CuAlSTe (Ama2)

This crystal was derived from CuAlSTe (I212121) by rearranging the Al and Cu atoms into a pattern of space group Ama2.

r2SCAN: meta-GGA DFT (VASP), gave the structure
HSE06: hybrid DFT (VASP), relaxed for itself
PBEsol: plane-wave DFT (GPAW), relaxed for itself

Computing times, on virtual CPUs of a shared Intel Xeon server
Method | k-points | One run
r2SCAN (VASP) | 4×4×4 | not given
r2SCAN (GPAW) | 4×4×4 | 4.4 min on 8 CPUs
PBEsol (GPAW) | 4×4×4 | 2.1 min on 4 CPUs
MS0 (VASP) | 4×4×4 | not given
MS2 (GPAW) | 4×4×4 | 13 min on 6 CPUs
HSE06 (VASP) | 2×2×2 | not given
B1WC (VASP) | 3×3×2 | not given
One run is the wall time to compute the 16-atom cell from scratch, at fixed geometry with those k-points, plus any analysis of its bands, orbitals and charges, which differs between methods. Semilocal runs correct the energies, forces and stresses of HSE06 (VASP) for a coarse k-mesh, and a single run's time leaves them out.

Spin-orbit coupling is left out of the properties listed below, though the crystal holds Te. The formation energy's elemental references include the S8 molecule. The HSE06 k-mesh is coarse, which can put its gap about 0.1 eV off.

The crystal is orthorhombic (Ama2). Its primitive cell in POSCAR format:
CuAlSTe
1.0
-2.8486 2.8361 5.5978
2.8486 -2.8361 5.5978
5.6803 5.7055 0
Al Cu S Te
4 4 4 4
Direct
0.0161 0.2168 0.375
0.4668 0.7661 0.875
0.0253 0.7753 0.125
0.0253 0.7753 0.625
0.5254 0.2754 0.625
0.4579 0.7532 0.375
0.0032 0.2079 0.875
0.5254 0.2754 0.125
0.8859 0.1229 0.1329
0.3729 0.6359 0.6329
0.3729 0.6359 0.1171
0.8859 0.1229 0.6171
0.3972 0.1346 0.375
0.8771 0.6137 0.875
0.8637 0.6271 0.375
0.3846 0.1472 0.875

Al has 2 S at 2.28 to 2.32 and 2 Te at 2.50 to 2.68 Å; Cu has 2 S at 2.37 and 2 Te at 2.51 to 2.65 Å.

Method | Band gap (eV) | Formation energy (eV/atom) | Volume per atom (Å³)
r2SCAN | 0.12 | −0.594 | 22.65
HSE06 | 0.68 | −0.632 | 22.97
PBEsol | 0.00 | −0.468 | 22.25

The r2SCAN gap is so narrow that the bands may be crossed or inverted.

At 0 K, the machine-learned potential MACE-MPA-0 finds no imaginary vibration at the zone centre. In r2SCAN another ordering, of space group C2, lies 43 meV/atom lower.